Relaxed structures: La2Ti2SiO9

In La2Ti2SiO9, one La atom in 4 (19-fold site) was replaced by Ca, Ce or Hf. All runs used one cell of 28 atoms, in which the atoms and the lattice relaxed.

La2Ti2SiO9 (C2/m), relaxed in PBEsol (VASP):
{"group": "C2/m", "cell": {"a": 16.952, "b": 5.72, "c": 7.604, "beta": 111.11}, "sites": [["La", "4i", 0.1051, 0, 0.6944], ["La", "4i", 0.2117, 0, 0.3053], ["O", "4h", 0, 0.277, 0.5], ["O", "4i", 0.0238, 0, 0.1801], ["O", "4i", 0.0271, 0.5, 0.1862], ["O", "4i", 0.1526, 0.5, 0.7595], ["O", "4i", 0.2434, 0, 0.8697], ["O", "8j", 0.1176, 0.2544, 0.0145], ["O", "8j", 0.1613, 0.2589, 0.4827], ["Si", "4i", 0.162, 0.5, 0.9794], ["Ti", "4g", 0, 0.2411, 0], ["Ti", "4i", 0.0818, 0.5, 0.4501]]}

Ca substituting for La (19-fold site) in La2Ti2SiO9 (C2/m), 1 in 4, spin-polarized, relaxed in PBEsol (VASP):
28
Lattice="0 5.7176 0 -2.8309 0 7.0742 8.4918 -2.8588 -0.0898" pbc="T T T"
Ti 8.467 -1.47 -0.032
Si 5.615 0 0.002
Ti 8.467 1.47 -0.032
O 1.948 1.466 0.076
O 1.948 4.251 0.076
O 4.043 2.859 0.807
O -0.066 0 1.331
O -0.143 2.859 1.346
O 5.171 0 1.571
La 2.784 0 2.092
La 5.866 2.859 2.103
O 1.56 1.696 3.229
O 1.56 4.022 3.229
Ti -0.01 2.859 3.277
O 4.349 -1.379 3.589
O 4.349 1.379 3.589
O -1.371 1.558 3.578
O -1.371 4.159 3.578
Ti 5.554 0 3.85
La 2.974 2.859 4.906
Ca -0.437 0 5.181
O 0.429 2.859 5.299
O 5.723 0 5.699
O 5.681 2.859 5.762
O 1.643 0 5.952
O 3.686 -1.393 6.893
O 3.686 1.393 6.893
Si -0.021 2.859 6.861

Ce substituting for La (19-fold site) in La2Ti2SiO9 (C2/m), 1 in 4, spin-polarized, relaxed in PBEsol (VASP):
28
Lattice="0 5.6911 0 -2.745 0 7.1007 8.4406 -2.8456 -0.0084" pbc="T T T"
Si 5.628 0 0.127
O 1.948 1.439 0.088
O 1.948 4.252 0.088
O 3.947 2.846 0.97
O -0.116 0 1.289
O -0.063 2.846 1.337
O 5.237 0 1.7
La 2.738 0 2.147
La 5.85 2.846 2.148
Ti 0.16 2.846 3.194
O 1.398 1.453 3.449
O 1.398 4.238 3.449
O -1.342 1.556 3.596
O -1.342 4.135 3.596
O 4.306 -1.371 3.651
O 4.306 1.371 3.651
Ti 5.549 0 3.908
Ce -0.15 0 4.92
La 2.979 2.846 4.919
O 0.521 2.846 5.407
O 5.739 0 5.758
O 5.819 2.846 5.78
O 1.64 0 6.206
O 3.725 -1.4 6.95
O 3.725 1.4 6.95
Si 0.052 2.846 6.956
Ti 5.694 -1.476 7.081
Ti 5.694 1.476 7.081

Hf substituting for La (19-fold site) in La2Ti2SiO9 (C2/m), 1 in 4, spin-polarized, relaxed in PBEsol (VASP):
28
Lattice="0 5.6895 0 -2.962 0 7.1104 8.4472 -2.8448 -0.2617" pbc="T T T"
Ti 8.399 -1.479 -0.22
Ti 8.399 1.479 -0.22
Si 5.523 0 -0.111
O 1.862 1.479 0.071
O 1.862 4.211 0.071
O 3.855 2.845 0.926
O -0.172 0 1.391
O -0.196 2.845 1.431
O 5.206 0 1.48
La 2.77 0 1.906
La 5.81 2.845 1.946
Ti 0.004 2.845 3.271
O 4.287 -1.356 3.422
O 1.366 1.358 3.418
O 4.287 1.356 3.422
O 1.366 4.331 3.418
Ti 5.497 0 3.728
O -1.305 1.441 3.731
O -1.305 4.249 3.731
Hf 0.183 0 4.344
La 2.979 2.845 4.742
O 0.423 2.845 5.372
O 5.529 0 5.546
O 5.308 2.845 5.61
O 1.215 0 6.061
O 3.407 -1.376 6.711
O 3.407 1.376 6.711
Si -0.21 2.845 6.865
